Relaxed structures: TiNiGa

In TiNiGa, every Ga atom was replaced by Si, Cd or Tl. Each began in the structure of TiNiGa, and the atoms and the lattice relaxed within its symmetry.

TiNiSi (P-62m), relaxed in PBEsol:
{"group": "P-62m", "cell": {"a": 6.104, "c": 3.589}, "sites": [["Ni", "1b", 0, 0, 0.5], ["Ni", "2c", "1/3", "2/3", 0], ["Si", "3f", 0, 0.2581, 0], ["Ti", "3g", 0, 0.5908, 0.5]]}

TiNiSi (P-62m), held on the lattice of TiNiGa, relaxed in PBEsol:
{"group": "P-62m", "cell": {"a": 6.705, "c": 3.105}, "sites": [["Ni", "1b", 0, 0, 0.5], ["Ni", "2c", "1/3", "2/3", 0], ["Si", "3f", 0, 0.2797, 0], ["Ti", "3g", 0, 0.6212, 0.5]]}
